Relaxed structures: Cs2ThH2S4

Films of Cs2ThH2S4 with (110) faces were cut to different thicknesses. Each has the bulk's composition, and bare surfaces. Indices refer to the conventional cell of the ordered crystal (P-1). The in-plane lattice was held at the bulk's, and all atoms relaxed.

Cs2ThH2S4 (P-1), relaxed in PBEsol:
{"group": "P-1", "cell": {"a": 4.103, "b": 7.509, "c": 9.062, "alpha": 113.3, "beta": 102.8, "gamma": 91.11}, "sites": [["Cs", "2i", 0.1447, 0.6331, 0.2789], ["H", "2i", 0.1554, 0.8868, 0.6642], ["S", "2i", 0.1736, 0.1724, 0.3542], ["S", "2i", 0.4963, 0.7584, 0.0007], ["Th", "1a", 0, 0, 0]]}

The (110) surface of Cs2ThH2S4 (P-1), 6.5 Å film, relaxed in HSE06:
18
Lattice="8.8201 -0.0115 0 -2.2291 8.9688 0 0 0 18.5334" pbc="T T F"
S 4.668 6.263 5.71
H 3.475 5.742 6.055
Cs 3.106 1.421 6.895
Cs -1.071 5.193 7.638
S -1.784 8.611 7.582
H 7.529 1.655 7.959
Th 4.598 7.875 7.966
S 6.237 1.667 8.367
S 1.929 7.221 8.435
S 5.064 6.318 10.099
S 2.985 2.903 10.167
H 1.694 2.916 10.574
Th 2.395 5.665 10.567
Cs -0.755 8.358 10.895
S -0.042 4.94 10.952
Cs 6.117 3.15 11.639
H 3.518 7.797 12.478
S 2.326 7.276 12.824

The (110) surface of Cs2ThH2S4 (P-1), 6.5 Å film, relaxed in PBEsol:
18
Lattice="8.627 0.0014 0 -2.1674 8.7995 0 0 0 18.5334" pbc="T T F"
S 4.495 6.007 5.793
H 3.307 5.642 6.358
Cs 3.077 1.531 6.993
S -1.701 8.482 7.572
Cs -1.059 5.061 7.693
Th 4.485 7.737 7.931
H 7.525 1.372 7.99
S 6.195 1.689 8.305
S 1.859 7.087 8.464
S 5.001 6.212 10.07
S 2.832 2.811 10.229
H 1.503 3.127 10.543
Th 2.375 5.561 10.602
Cs -0.708 8.236 10.84
S -0.066 4.815 10.961
Cs 5.95 2.968 11.541
H 3.553 7.656 12.176
S 2.365 7.292 12.74

The (110) surface of Cs2ThH2S4 (P-1), 6.5 Å film, relaxed in r2SCAN:
18
Lattice="8.7809 -0.0063 0 -2.2139 8.9403 0 0 0 18.5334" pbc="T T F"
S 4.593 6.104 5.754
H 3.403 5.645 6.187
Cs 3.125 1.456 6.847
S -1.765 8.57 7.504
Cs -1.073 5.117 7.689
Th 4.577 7.837 7.936
H 7.534 1.613 8.04
S 6.232 1.668 8.421
S 1.904 7.21 8.451
S 2.952 2.894 10.112
S 5.067 6.292 10.082
H 1.651 2.949 10.494
Th 2.394 5.665 10.598
Cs -0.737 8.392 10.844
S -0.045 4.939 11.029
Cs 6.06 3.106 11.686
H 3.567 7.857 12.347
S 2.378 7.399 12.78

The (110) surface of Cs2ThH2S4 (P-1), 9.8 Å film, relaxed in HSE06:
27
Lattice="8.8201 -0.0115 0 -2.2291 8.9688 0 0 0 21.8041" pbc="T T F"
S 4.402 5.849 6.022
Cs 3.098 1.399 6.543
H 3.327 5.408 6.704
S -1.797 8.487 7.321
H 7.544 1.695 7.366
Cs -0.768 5.267 7.833
S 6.311 1.697 7.915
Th 4.591 7.856 7.924
S 1.95 7.608 8.719
S 2.456 3.694 9.196
H 1.494 3.217 10.006
S 5.099 6.615 10.268
Cs -0.736 8.936 10.627
Th 2.465 6.04 10.902
Cs 5.666 3.145 11.177
S -0.168 5.466 11.536
H 3.437 8.864 11.798
S 2.475 8.387 12.608
S 2.981 4.473 13.085
S 0.849 1.415 13.889
Th 0.339 4.225 13.88
Cs 5.699 6.813 13.971
H 8.436 1.405 14.438
S 6.728 3.594 14.483
H 1.604 6.673 15.1
Cs 4.062 1.713 15.261
S 0.528 6.232 15.782

The (110) surface of Cs2ThH2S4 (P-1), 9.8 Å film, relaxed in PBEsol:
27
Lattice="8.627 0.0014 0 -2.1674 8.7995 0 0 0 21.8041" pbc="T T F"
S 4.337 5.408 6.31
Cs 3.154 1.46 6.657
H 3.305 5.157 7.171
S -1.678 8.298 7.278
H 7.626 1.295 7.612
Cs -0.77 5.058 7.912
Th 4.52 7.662 7.912
S 6.343 1.653 8.034
S 1.904 7.406 8.676
S 2.441 3.548 9.316
H 1.44 3.249 10.193
S 5.039 6.538 10.291
Cs 1.444 0.009 10.57
Th 2.42 5.932 10.902
Cs 5.563 3.056 11.234
S -0.198 5.326 11.513
H 3.4 8.615 11.611
S 2.399 8.316 12.488
S 2.936 4.458 13.128
S 0.664 1.411 13.77
Th 0.32 4.203 13.892
Cs 5.61 6.806 13.892
H 8.008 1.771 14.192
S 6.518 3.567 14.527
H 1.535 6.707 14.633
Cs 3.853 1.605 15.147
S 0.503 6.457 15.494

The (110) surface of Cs2ThH2S4 (P-1), 9.8 Å film, relaxed in r2SCAN:
27
Lattice="8.7809 -0.0063 0 -2.2139 8.9403 0 0 0 21.8041" pbc="T T F"
S 4.37 5.438 6.188
Cs 3.139 1.439 6.595
H 3.301 5.155 6.961
S -1.781 8.324 7.145
H 7.6 1.555 7.558
Th 4.585 7.695 7.838
Cs -0.805 5.088 7.908
S 6.362 1.581 8.101
S 1.934 7.463 8.628
S 2.42 3.556 9.368
S 5.106 6.553 10.226
H 1.516 3.178 10.291
Cs -0.768 8.916 10.489
Th 2.458 6.024 10.902
Cs 5.684 3.131 11.315
H 3.4 8.869 11.513
S -0.19 5.494 11.578
S 2.496 8.491 12.437
S 2.982 4.584 13.176
S 0.768 1.526 13.704
Cs 5.721 6.959 13.896
Th 0.331 4.352 13.967
H 8.311 1.545 14.246
S 6.697 3.723 14.659
H 1.615 6.892 14.843
Cs 3.991 1.667 15.209
S 0.546 6.609 15.616

The (110) surface of Cs2ThH2S4 (P-1), 13.1 Å film, relaxed in HSE06:
36
Lattice="8.8201 -0.0115 0 -2.2291 8.9688 0 0 0 25.0748" pbc="T T F"
S 4.302 5.528 5.977
Cs 3.079 1.413 6.619
H 3.233 5.209 6.737
S -1.874 8.334 7.08
H 7.484 1.59 7.583
Th 4.552 7.644 7.772
Cs -0.816 5.139 7.851
S 6.268 1.474 8.154
S 1.908 7.388 8.567
S 2.352 3.498 9.524
S 5.088 6.4 10.086
Cs -0.773 8.883 10.338
H 1.363 3.169 10.376
Th 2.443 6.041 10.892
H 5.322 0.12 10.96
Cs 5.912 3.228 11.448
S -0.155 5.637 11.704
S 2.582 8.643 12.122
S 0.286 1.979 12.952
S 3.023 4.985 13.371
Cs 5.776 7.383 13.627
H -0.225 1.534 14.115
Th 0.425 4.581 14.183
Cs 3.641 1.739 14.737
H 1.505 7.453 14.699
S 6.6 4.211 14.989
S 0.516 7.125 15.551
S 0.96 3.235 16.508
S 7.649 0.169 16.921
Cs 3.684 5.483 17.224
Th 7.136 2.967 17.303
H 6.433 0.052 17.492
S 4.742 2.288 17.995
H -0.365 5.413 18.338
Cs 2.018 0.241 18.456
S 7.386 5.083 19.098

The (110) surface of Cs2ThH2S4 (P-1), 13.1 Å film, relaxed in PBEsol:
36
Lattice="8.627 0.0014 0 -2.1674 8.7995 0 0 0 25.0748" pbc="T T F"
S 4.299 5.112 6.31
Cs 3.164 1.46 6.79
S -1.73 8.175 7.109
H 3.293 4.968 7.225
H 7.592 1.158 7.808
Th 4.504 7.463 7.792
Cs -0.806 4.927 8.004
S 6.326 1.423 8.325
S 1.891 7.211 8.567
S 2.405 3.388 9.64
S 5.055 6.322 10.134
Cs -0.761 8.716 10.348
H 1.426 3.143 10.558
H 5.212 0.083 10.864
Th 2.425 5.946 10.919
Cs 5.769 3.144 11.49
S -0.164 5.496 11.676
S 2.519 8.541 12.078
S 0.301 1.888 12.997
S 2.985 4.934 13.399
Cs 5.679 7.287 13.585
H -0.224 1.547 14.21
Th 0.395 4.484 14.156
H 1.394 7.287 14.517
Cs 3.582 1.714 14.726
S 6.393 4.109 14.941
S 0.415 7.041 15.435
S 0.93 3.218 16.508
S 7.288 0.209 16.749
Cs 3.627 5.503 17.07
H 6.023 0.474 17.267
Th 6.943 2.969 17.282
H -0.472 5.462 17.85
S 4.551 2.255 17.966
Cs 1.823 0.171 18.285
S 7.148 5.319 18.765

The (110) surface of Cs2ThH2S4 (P-1), 13.1 Å film, relaxed in r2SCAN:
36
Lattice="8.7809 -0.0063 0 -2.2139 8.9403 0 0 0 25.0748" pbc="T T F"
S 4.341 5.202 6.189
Cs 3.138 1.438 6.66
H 3.323 4.965 7.044
S -1.835 8.227 6.988
H 7.568 1.486 7.707
Th 4.558 7.551 7.729
Cs -0.83 5.004 7.925
S 6.343 1.413 8.268
S 1.908 7.324 8.524
S 2.381 3.453 9.58
S 5.097 6.41 10.098
Cs -0.81 8.855 10.281
H 1.439 3.137 10.49
H 5.328 0.11 10.936
Th 2.439 6.041 10.894
Cs 5.851 3.206 11.479
S -0.164 5.62 11.7
S 2.546 8.658 12.094
S 0.315 1.934 12.981
S 3.026 4.972 13.375
Cs 5.792 7.38 13.596
H -0.253 1.542 14.138
Th 0.422 4.551 14.181
H 1.422 7.455 14.584
Cs 3.672 1.737 14.794
S 6.545 4.175 14.977
S 0.481 7.139 15.495
S 0.953 3.268 16.551
S 7.514 0.232 16.807
Cs 3.692 5.588 17.149
Th 7.085 3.035 17.345
H 6.288 0.159 17.368
H -0.462 5.626 18.031
S 4.696 2.365 18.087
Cs 1.937 0.213 18.415
S 7.301 5.383 18.886
